Relaxed structures: HfCo4Ga3

In HfCo4Ga3, a fraction x of the Co atoms was replaced by Ni. Every composition used one cell of 16 atoms with 8 of these sites, and the atoms and the lattice relaxed.

HfCo4Ga3 (P4/mmm), relaxed in r2SCAN (VASP):
{"group": "P4/mmm", "cell": {"a": 4.041, "c": 6.064}, "sites": [["Co", "4i", 0, 0.5, 0.2653], ["Ga", "1b", 0, 0, 0.5], ["Ga", "1c", 0.5, 0.5, 0], ["Ga", "1d", 0.5, 0.5, 0.5], ["Hf", "1a", 0, 0, 0]]}

HfCo4Ga3 (P4/mmm), relaxed in PBEsol (VASP):
{"group": "P4/mmm", "cell": {"a": 4.049, "c": 5.986}, "sites": [["Co", "4i", 0, 0.5, 0.265], ["Ga", "1b", 0, 0, 0.5], ["Ga", "1c", 0.5, 0.5, 0], ["Ga", "1d", 0.5, 0.5, 0.5], ["Hf", "1a", 0, 0, 0]]}

HfCo4Ga3 (P4/mmm), relaxed in LDA (GPAW):
{"group": "P4/mmm", "cell": {"a": 4.036, "c": 5.916}, "sites": [["Co", "4i", 0, 0.5, 0.2647], ["Ga", "1b", 0, 0, 0.5], ["Ga", "1c", 0.5, 0.5, 0], ["Ga", "1d", 0.5, 0.5, 0.5], ["Hf", "1a", 0, 0, 0]]}

HfCo4Ga3 (P4/mmm), relaxed in TM (VASP):
{"group": "P4/mmm", "cell": {"a": 4.026, "c": 6.072}, "sites": [["Co", "4i", 0, 0.5, 0.2654], ["Ga", "1b", 0, 0, 0.5], ["Ga", "1c", 0.5, 0.5, 0], ["Ga", "1d", 0.5, 0.5, 0.5], ["Hf", "1a", 0, 0, 0]]}

HfCo4Ga3 (P4/mmm), relaxed in MS2 (GPAW):
{"group": "P4/mmm", "cell": {"a": 4.011, "c": 6.162}, "sites": [["Co", "4i", 0, 0.5, 0.2646], ["Ga", "1b", 0, 0, 0.5], ["Ga", "1c", 0.5, 0.5, 0], ["Ga", "1d", 0.5, 0.5, 0.5], ["Hf", "1a", 0, 0, 0]]}

Hf2Co7NiGa6 (Fmm2), relaxed in PBEsol (VASP):
{"group": "Fmm2", "cell": {"a": 8.076, "b": 8.085, "c": 12.09}, "sites": [["Co", "4a", 0, 0, 0.118], ["Co", "4a", 0, 0, 0.3823], ["Co", "4a", 0, 0, 0.8825], ["Co", "8b", 0.25, 0.25, 0.1175], ["Co", "8b", 0.25, 0.25, 0.3826], ["Ga", "8c", 0, 0.2492, 0.9999], ["Ga", "8d", 0.249, 0, 0.9998], ["Ga", "8d", 0.2498, 0, 0.7505], ["Hf", "8c", 0, 0.249, 0.2506], ["Ni", "4a", 0, 0, 0.6154]]}

HfCo2Ni2Ga3 (P-4m2), relaxed in PBEsol (VASP):
{"group": "P-4m2", "cell": {"a": 4.158, "c": 5.798}, "sites": [["Co", "2g", 0, 0.5, 0.264], ["Ga", "1b", 0.5, 0.5, 0], ["Ga", "1c", 0.5, 0.5, 0.5], ["Ga", "1d", 0, 0, 0.5], ["Hf", "1a", 0, 0, 0], ["Ni", "2g", 0, 0.5, 0.7311]]}

HfCo2Ni2Ga3 (P-4m2), relaxed in LDA (GPAW):
{"group": "P-4m2", "cell": {"a": 4.128, "c": 5.752}, "sites": [["Co", "2g", 0, 0.5, 0.2638], ["Ga", "1b", 0.5, 0.5, 0], ["Ga", "1c", 0.5, 0.5, 0.5], ["Ga", "1d", 0, 0, 0.5], ["Hf", "1a", 0, 0, 0], ["Ni", "2g", 0, 0.5, 0.7306]]}

HfCo2Ni2Ga3 (P-4m2), relaxed in TM (VASP):
{"group": "P-4m2", "cell": {"a": 4.164, "c": 5.788}, "sites": [["Co", "2g", 0, 0.5, 0.2643], ["Ga", "1b", 0.5, 0.5, 0], ["Ga", "1c", 0.5, 0.5, 0.5], ["Ga", "1d", 0, 0, 0.5], ["Hf", "1a", 0, 0, 0], ["Ni", "2g", 0, 0.5, 0.7318]]}

HfCo2Ni2Ga3 (P-4m2), relaxed in MS2 (GPAW):
{"group": "P-4m2", "cell": {"a": 4.197, "c": 5.723}, "sites": [["Co", "2g", 0, 0.5, 0.2632], ["Ga", "1b", 0.5, 0.5, 0], ["Ga", "1c", 0.5, 0.5, 0.5], ["Ga", "1d", 0, 0, 0.5], ["Hf", "1a", 0, 0, 0], ["Ni", "2g", 0, 0.5, 0.732]]}

HfCoNi3Ga3 (I212121), relaxed in PBEsol (VASP):
{"group": "I2_12_12_1", "cell": {"a": 5.824, "b": 5.857, "c": 11.857}, "sites": [["Co", "4c", 0, 0.25, 0.1315], ["Ga", "4a", 0.2483, 0.5, 0.25], ["Ga", "4a", 0.2485, 0, 0.25], ["Ga", "4b", 0.25, 0.4989, 0.5], ["Hf", "4b", 0.25, 0.0036, 0], ["Ni", "4c", 0, 0.25, 0.3652], ["Ni", "4c", 0, 0.25, 0.6331], ["Ni", "4c", 0, 0.25, 0.8662]]}

HfNi4Ga3 (P4/mmm), relaxed in r2SCAN (VASP) (doubtful: two programs disagree under PBEsol):
{"group": "P4/mmm", "cell": {"a": 4.163, "c": 5.933}, "sites": [["Ga", "1b", 0, 0, 0.5], ["Ga", "1c", 0.5, 0.5, 0], ["Ga", "1d", 0.5, 0.5, 0.5], ["Hf", "1a", 0, 0, 0], ["Ni", "4i", 0, 0.5, 0.2665]]}

HfNi4Ga3 (P4/mmm), relaxed in PBEsol (VASP) (doubtful: two programs disagree under PBEsol):
{"group": "P4/mmm", "cell": {"a": 4.152, "c": 5.916}, "sites": [["Ga", "1b", 0, 0, 0.5], ["Ga", "1c", 0.5, 0.5, 0], ["Ga", "1d", 0.5, 0.5, 0.5], ["Hf", "1a", 0, 0, 0], ["Ni", "4i", 0, 0.5, 0.2662]]}

HfNi4Ga3 (P4/mmm), relaxed in TM (VASP):
{"group": "P4/mmm", "cell": {"a": 4.152, "c": 5.907}, "sites": [["Ga", "1b", 0, 0, 0.5], ["Ga", "1c", 0.5, 0.5, 0], ["Ga", "1d", 0.5, 0.5, 0.5], ["Hf", "1a", 0, 0, 0], ["Ni", "4i", 0, 0.5, 0.2671]]}
